Relaxed structures: Au3AgIn

In Au3AgIn, one In atom in 6 was replaced by Zn or Sn. All runs used one cell of 30 atoms, in which the atoms and the lattice relaxed.

Zn substituting for In in Au3AgIn (P3m1), 1 in 6, relaxed in PBE (VASP):
{"group": "P31m", "cell": {"a": 7.943, "c": 11.434}, "sites": [["Ag", "3c", 0, 0.327, 0.6702], ["Ag", "3c", 0, 0.3317, 0.1719], ["Au", "1a", 0, 0, 0.0908], ["Au", "1a", 0, 0, 0.5652], ["Au", "2b", "1/3", "2/3", 0.0838], ["Au", "2b", "1/3", "2/3", 0.585], ["Au", "3c", 0, 0.3191, 0.4137], ["Au", "3c", 0, 0.3308, 0.9164], ["Au", "3c", 0, 0.6582, 0.5054], ["Au", "3c", 0, 0.6675, 0.012], ["In", "1a", 0, 0, 0.8156], ["In", "2b", "1/3", "2/3", 0.3261], ["In", "2b", "1/3", "2/3", 0.8249], ["Zn", "1a", 0, 0, 0.32]]}
